Relaxed structures: Sr5SSe4

In Sr5SSe4, a fraction x of the S atoms was replaced by Te. Every composition used one cell of 20 atoms with 2 of these sites, and the atoms and the lattice relaxed.

Sr5SSe4 (I4/mmm), relaxed in PBEsol (VASP):
{"group": "I4/mmm", "cell": {"a": 4.357, "c": 30.787}, "sites": [["S", "2b", 0, 0, 0.5], ["Se", "4e", 0, 0, 0.0993], ["Se", "4e", 0, 0, 0.3008], ["Sr", "2a", 0, 0, 0], ["Sr", "4e", 0, 0, 0.1998], ["Sr", "4e", 0, 0, 0.4023]]}

Sr10TeSSe8 (Cmmm), relaxed in HSE06 (VASP):
{"group": "Cmmm", "cell": {"a": 6.3, "b": 31.433, "c": 6.3}, "sites": [["S", "2d", 0, 0, 0.5], ["Se", "4i", 0, 0.1001, 0], ["Se", "4i", 0, 0.2985, 0], ["Se", "4j", 0, 0.1991, 0.5], ["Se", "4j", 0, 0.3996, 0.5], ["Sr", "2a", 0, 0, 0], ["Sr", "2c", 0, 0.5, 0.5], ["Sr", "4i", 0, 0.1995, 0], ["Sr", "4i", 0, 0.396, 0], ["Sr", "4j", 0, 0.0972, 0.5], ["Sr", "4j", 0, 0.2994, 0.5], ["Te", "2b", 0, 0.5, 0]]}

Sr10TeSSe8 (Cmmm), relaxed in PBEsol (VASP):
{"group": "Cmmm", "cell": {"a": 6.234, "b": 31.096, "c": 6.234}, "sites": [["S", "2d", 0, 0, 0.5], ["Se", "4i", 0, 0.1, 0], ["Se", "4i", 0, 0.2984, 0], ["Se", "4j", 0, 0.199, 0.5], ["Se", "4j", 0, 0.3996, 0.5], ["Sr", "2a", 0, 0, 0], ["Sr", "2c", 0, 0.5, 0.5], ["Sr", "4i", 0, 0.1994, 0], ["Sr", "4i", 0, 0.396, 0], ["Sr", "4j", 0, 0.0972, 0.5], ["Sr", "4j", 0, 0.2994, 0.5], ["Te", "2b", 0, 0.5, 0]]}

Sr10TeSSe8 (Cmmm), relaxed in r2SCAN (VASP):
{"group": "Cmmm", "cell": {"a": 6.309, "b": 31.472, "c": 6.309}, "sites": [["S", "2d", 0, 0, 0.5], ["Se", "4i", 0, 0.1001, 0], ["Se", "4i", 0, 0.2985, 0], ["Se", "4j", 0, 0.1992, 0.5], ["Se", "4j", 0, 0.3995, 0.5], ["Sr", "2a", 0, 0, 0], ["Sr", "2c", 0, 0.5, 0.5], ["Sr", "4i", 0, 0.1995, 0], ["Sr", "4i", 0, 0.396, 0], ["Sr", "4j", 0, 0.0973, 0.5], ["Sr", "4j", 0, 0.2994, 0.5], ["Te", "2b", 0, 0.5, 0]]}

Sr5TeSe4 (I4/mmm), relaxed in HSE06 (VASP):
{"group": "I4/mmm", "cell": {"a": 4.504, "c": 31.771}, "sites": [["Se", "4e", 0, 0, 0.1017], ["Se", "4e", 0, 0, 0.2987], ["Sr", "2a", 0, 0, 0], ["Sr", "4e", 0, 0, 0.2004], ["Sr", "4e", 0, 0, 0.3961], ["Te", "2b", 0, 0, 0.5]]}

Sr5TeSe4 (I4/mmm), relaxed in PBEsol (VASP):
{"group": "I4/mmm", "cell": {"a": 4.455, "c": 31.42}, "sites": [["Se", "4e", 0, 0, 0.1015], ["Se", "4e", 0, 0, 0.2987], ["Sr", "2a", 0, 0, 0], ["Sr", "4e", 0, 0, 0.2003], ["Sr", "4e", 0, 0, 0.3962], ["Te", "2b", 0, 0, 0.5]]}

Sr5TeSe4 (I4/mmm), relaxed in r2SCAN (VASP):
{"group": "I4/mmm", "cell": {"a": 4.511, "c": 31.81}, "sites": [["Se", "4e", 0, 0, 0.1017], ["Se", "4e", 0, 0, 0.2987], ["Sr", "2a", 0, 0, 0], ["Sr", "4e", 0, 0, 0.2005], ["Sr", "4e", 0, 0, 0.3961], ["Te", "2b", 0, 0, 0.5]]}
